Li3HF2 (Immm)

This crystal was built from Na3HF2 (Immm) by replacing Na by Li.

Method
We optimised the atoms and lattice with plane-wave r2SCAN in our DFT code, keeping the symmetry. We then ran the hybrid HSE06 (VASP) on the result. For comparison we relaxed it with PBEsol (VASP).

Computing times, on virtual CPUs of a shared AMD EPYC server
Method | k-points | One run
r2SCAN (our DFT code) | 8×8×8 | 17 s on 1 CPU
PBEsol (VASP) | 8×8×8 | not given
HSE06 (VASP) | 5×5×5 | not given
RS-DDH (our DFT code) | 5×5×5 | 19 s on 1 CPU
RPA@r2SCAN (VASP) | n/a | not given
HSE06+BSE (VASP) | 8×8×8 | not given
One run is the wall time to compute the 6-atom cell from scratch, at fixed geometry with those k-points, plus any analysis of its bands, orbitals and charges, which differs between methods. One run of RS-DDH (our DFT code) leaves out the run for its permittivity. Semilocal runs correct the energies, forces and stresses of HSE06 (VASP) for a coarse k-mesh, and a single run's time leaves them out. The time of a method with +BSE in its name includes its semilocal bands and screening, but not the run whose gap it borrows. The RPA's time for a cell covers about twenty starts of its program, on the primitive cell and several k-meshes, which count as one run.

The HSE06 k-mesh is coarse, which can put its gap about 0.05 eV off.

Structure
The crystal is orthorhombic (Immm). Its primitive cell in POSCAR format:
Li3HF2
1.0
0 -2.8243 0
0 0 4.0059
-4.2502 1.4122 -2.0029
H F Li
1 2 3
Direct
0 0.5 0
0.3331 0.8331 0.6662
0.6669 0.1669 0.3338
0 0 0
0.6686 0.6686 0.3372
0.3314 0.3314 0.6628

Li has 4 F at 1.99 to 2.00 and 2 H at 2.00 to 2.01 Å.

Properties
Property | Method and value
Band gap (eV) | r2SCAN gives 6.71, HSE06 gives 7.36, PBEsol gives 5.80
Formation energy (eV/atom) | r2SCAN gives −2.254, PBEsol gives −2.116
Volume per atom (Å³) | r2SCAN gives 8.01, PBEsol gives 8.03
Mean static permittivity | r2SCAN gives 9.4, PBEsol gives 9.5
Bulk modulus (GPa) | PBEsol gives 59
Harmonic-mean electron mass (m_e) | r2SCAN gives 0.841, HSE06 gives 0.818, PBEsol gives 0.837

In r2SCAN the gap is direct; the valence edge is mainly H s; the conduction edge is mainly Li s. The machine-learned potential SevenNet-0 disagrees on the bulk modulus, giving 36 GPa. The hybrid RS-DDH in our DFT code disagrees on the band gap, giving 9.46 eV. Excitons were added by the Bethe-Salpeter equation (HSE06+BSE, in VASP), on PBEsol bands moved rigidly to the gap of HSE06. In tests, such excitons' binding energies lay up to 35% above those of published calculations. The ions are held still. In a polar crystal their screening weakens the real binding, at times severalfold if it is well under 1 eV. The equation's k-mesh and limited bands can put its refractive index 5% off, or 10% near the absorption edge. HSE06's gap is often 1 to 3 eV too narrow in a wide-gap crystal, and about 1 eV in a thin film, which puts the excitons too low by as much, and an index up to 15% too high. In HSE06+BSE, the lowest direct exciton's binding energy is 1.73 eV, the lowest bright exciton's energy is 5.63 eV and the mean refractive index at 589 nm is 1.69. The binding energy counts from the smallest direct gap, and that exciton is bright. The cohesive energies that follow leave out zero-point motion and spin-orbit coupling. Auxiliary-field quantum Monte Carlo (AFQMC, in our DFT code with VASP) gives a cohesive energy of 3.80 ± 0.05 eV/atom at the r2SCAN geometry, while PBEsol gives 3.78, r2SCAN gives 3.72, Hartree-Fock gives 2.80 and the RPA on Hartree-Fock's orbitals gives 3.56.

Stability
At 0 K, r2SCAN finds no imaginary vibration at the zone centre. The RPA's numerical error is about 5 meV per atom in a crystal with a clear gap and 15 in one without, or at times three times that, so it doesn't resolve smaller differences. In RPA@r2SCAN (VASP), at the r2SCAN geometry, this crystal's formation energy from the elements is −2.252 eV/atom.